Relaxed structures: MgZn2O3

Films of MgZn2O3 were cut with (010) or (100) faces. Each has the bulk's composition, and bare surfaces. Indices refer to the conventional cell of the ordered crystal (Pmn21). On the cubic axes of the simpler crystal in which Mg and Zn aren't told apart, (010) is of the type {110} and (100) is of the type {110}. The in-plane lattice was held at the bulk's, and all atoms relaxed.

MgZn2O3 (Pmn21), relaxed in HSE06:
{"group": "Pmn2_1", "cell": {"a": 3.233, "b": 9.673, "c": 4.566}, "sites": [["Mg", "2a", 0, 0.9161, 0.995], ["O", "2a", 0, 0.081, 0.25], ["O", "2a", 0, 0.416, 0.2516], ["O", "2a", 0, 0.7516, 0.2489], ["Zn", "2a", 0, 0.2488, 0.0012], ["Zn", "2a", 0, 0.5833, 0.0033]]}

The (010) surface of MgZn2O3 (Pmn21), 9.6 Å film, relaxed in HSE06:
12
Lattice="4.5663 0 0 0 3.2325 0 0 0 21.0728" pbc="T T F"
O 1.205 0 6.519
Mg 2.117 1.616 6.689
Zn 0.017 0 8.063
O 3.446 1.616 8.1
O 1.171 0 9.716
Zn 2.319 1.616 9.752
Zn 0.036 0 11.321
O 3.454 1.616 11.357
O 1.162 0 12.973
Zn 2.3 1.616 13.01
Mg 4.4 0 14.383
O 3.488 1.616 14.553

The (010) surface of MgZn2O3 (Pmn21), 9.6 Å film, relaxed in PBEsol:
12
Lattice="4.5538 0 0 0 3.2274 0 0 0 21.0728" pbc="T T F"
O 1.177 0 6.517
Mg 2.107 1.614 6.712
Zn 0.023 0 8.076
O 3.446 1.614 8.123
O 1.176 0 9.717
Zn 2.318 1.614 9.761
Zn 0.041 0 11.312
O 3.453 1.614 11.356
O 1.169 0 12.95
Zn 2.299 1.614 12.997
Mg 4.383 0 14.361
O 3.454 1.614 14.556

The (010) surface of MgZn2O3 (Pmn21), 9.6 Å film, relaxed in r2SCAN:
12
Lattice="4.5541 0 0 0 3.225 0 0 0 21.0728" pbc="T T F"
O 1.189 0 6.525
Mg 2.114 1.613 6.695
Zn 0.02 0 8.076
O 3.438 1.613 8.112
O 1.171 0 9.719
Zn 2.315 1.613 9.755
Zn 0.038 0 11.317
O 3.448 1.613 11.354
O 1.161 0 12.961
Zn 2.297 1.613 12.996
Mg 4.391 0 14.377
O 3.466 1.613 14.548

The (100) surface of MgZn2O3 (Pmn21), 9.7 Å film, relaxed in HSE06:
36
Lattice="9.6729 0 0 0 4.5663 0 0 0 21.0684" pbc="T T F"
O 2.387 3.35 6.505
O 5.644 3.37 6.513
Mg 0.808 2.354 6.614
O 8.893 3.333 6.552
Zn 4.02 2.508 6.731
Zn 7.259 2.486 6.731
Zn 5.64 0.01 8.064
O 0.788 1.11 8.096
O 4.016 1.117 8.111
O 7.268 1.104 8.12
Zn 2.401 4.544 8.058
Mg 8.866 4.534 8.082
Mg 0.81 2.237 9.729
O 2.403 3.396 9.714
O 5.646 3.407 9.713
O 8.89 3.407 9.724
Zn 4.03 2.27 9.753
Zn 7.267 2.268 9.756
O 0.783 1.124 11.344
Mg 8.863 4.52 11.34
Zn 2.406 4.551 11.313
Zn 5.643 4.554 11.315
O 4.027 1.124 11.356
O 7.27 1.112 11.355
O 2.405 3.387 12.948
Mg 0.807 2.25 12.986
Zn 4.033 2.293 13.004
Zn 7.272 2.26 13.01
O 5.657 3.4 12.957
O 8.885 3.393 12.972
Zn 2.414 0.203 14.337
Zn 5.653 0.225 14.338
Mg 8.865 0.07 14.454
O 0.78 1.05 14.516
O 4.029 1.087 14.555
O 7.286 1.067 14.563

The (100) surface of MgZn2O3 (Pmn21), 9.7 Å film, relaxed in PBEsol:
36
Lattice="9.6424 0 0 0 4.5538 0 0 0 21.0684" pbc="T T F"
O 8.862 3.319 6.534
O 2.382 3.362 6.492
O 5.623 3.379 6.505
Mg 0.813 2.329 6.595
Zn 4.005 2.528 6.782
Zn 7.228 2.497 6.767
Zn 5.617 0.006 8.07
O 0.791 1.097 8.092
O 4.001 1.112 8.126
O 7.234 1.1 8.131
Zn 2.395 4.521 8.063
Mg 8.834 4.51 8.079
Mg 0.817 2.22 9.725
O 2.407 3.389 9.716
O 5.629 3.397 9.712
O 8.86 3.387 9.723
Zn 4.021 2.262 9.761
Zn 7.242 2.26 9.758
O 0.782 1.11 11.346
Zn 2.401 4.537 11.311
Zn 5.621 4.539 11.307
Mg 8.826 4.497 11.343
O 4.014 1.12 11.356
O 7.236 1.112 11.353
O 2.408 3.377 12.937
O 5.641 3.389 12.943
Mg 0.808 2.233 12.99
Zn 7.247 2.244 13.005
Zn 4.026 2.283 12.998
O 8.851 3.373 12.977
Zn 2.415 0.22 14.301
Zn 5.637 0.251 14.286
Mg 8.83 0.052 14.473
O 0.781 1.042 14.535
O 4.02 1.102 14.563
O 7.26 1.085 14.576

The (100) surface of MgZn2O3 (Pmn21), 9.7 Å film, relaxed in r2SCAN:
36
Lattice="9.6464 0 0 0 4.5541 0 0 0 21.0684" pbc="T T F"
O 2.377 3.352 6.505
O 5.625 3.371 6.516
Mg 0.807 2.33 6.597
O 8.867 3.321 6.551
Zn 4.004 2.515 6.764
Zn 7.233 2.487 6.757
Zn 5.621 0.01 8.071
O 0.787 1.105 8.096
O 4.003 1.113 8.125
O 7.244 1.1 8.133
Zn 2.394 4.527 8.065
Mg 8.841 4.516 8.084
Mg 0.811 2.227 9.726
O 2.4 3.387 9.715
O 5.63 3.397 9.712
O 8.865 3.395 9.725
Zn 4.02 2.264 9.76
Zn 7.245 2.263 9.76
O 0.781 1.118 11.343
Zn 2.401 4.54 11.309
Zn 5.626 4.541 11.308
Mg 8.836 4.504 11.342
O 4.016 1.12 11.356
O 7.246 1.11 11.353
O 2.403 3.377 12.936
O 5.644 3.39 12.944
Mg 0.805 2.239 12.984
Zn 4.025 2.287 12.997
Zn 7.252 2.25 13.003
O 8.859 3.382 12.972
Zn 2.414 0.21 14.312
Zn 5.642 0.238 14.304
Mg 8.839 0.053 14.471
O 0.779 1.044 14.517
O 4.022 1.093 14.553
O 7.27 1.075 14.563
